Monoclinic Mn2OS from first principles

The starting structure is that of FeO (Fm-3m), with half of the O replaced by S and Fe replaced by Mn in one ordered arrangement.

How was it computed?
The geometry is from PBEsol (VASP, 520 eV cutoff) under symmetry constraints. Single-point runs followed with mBJ (VASP). Values from the machine-learned potential SevenNet-l3i5 follow a separate relaxation.

Computing times, on virtual CPUs of a shared server
Method | k-points | One run
PBEsol (VASP) | 8×5×5 | 4.3 min on 2 CPUs
mBJ (VASP) | 8×5×5 | 11 min on 8 CPUs
SevenNet-l3i5 | n/a | under 1 s on 1 CPU
One run is the wall time to compute the 8-atom cell from scratch, at fixed geometry with those k-points, plus any analysis of its bands, orbitals and charges, which differs between methods.

The formation energy's elemental references include antiferromagnetic fcc Mn and the S8 molecule. Bulk Mn2OS was computed with one antiparallel order, which can lower its symmetry. At its relaxed geometry under PBEsol, the parallel order ends about 235 meV per magnetic atom higher, and no other order was tried.

What does the calculation predict?
Property | Method and value
Band gap (eV) | PBEsol gives 0.00, mBJ gives 1.22
Formation energy (eV/atom) | PBEsol gives −0.865
Volume per atom (Å³) | PBEsol gives 13.17, SevenNet-l3i5 gives 15.85
Bulk modulus (GPa) | SevenNet-l3i5 gives 58
Highest TO phonon at Γ (cm⁻¹) | PBEsol gives 408, SevenNet-l3i5 gives 435

It has no band gap in PBEsol. In GPAW, PBEsol gives a formation energy of −0.784 eV/atom.

What is known of its stability?
At 0 K, PBEsol finds no imaginary vibration at the zone centre.

Where are the atoms?
The crystal is monoclinic (P21/m). Its primitive cell in extended XYZ format, in Å:
8
Lattice="0 3.2584 0 3.8682 0 -5.1335 -2.4303 0 -5.134" pbc="T T T"
O 0.187 0 -0.446
O -0.683 1.629 -7.255
S 2.311 1.629 -7.983
S 1.061 0 -4.852
Mn 0.572 0 -7.28
Mn 0.329 0 -2.505
Mn -0.825 1.629 -5.196
Mn 2.8 1.629 -5.554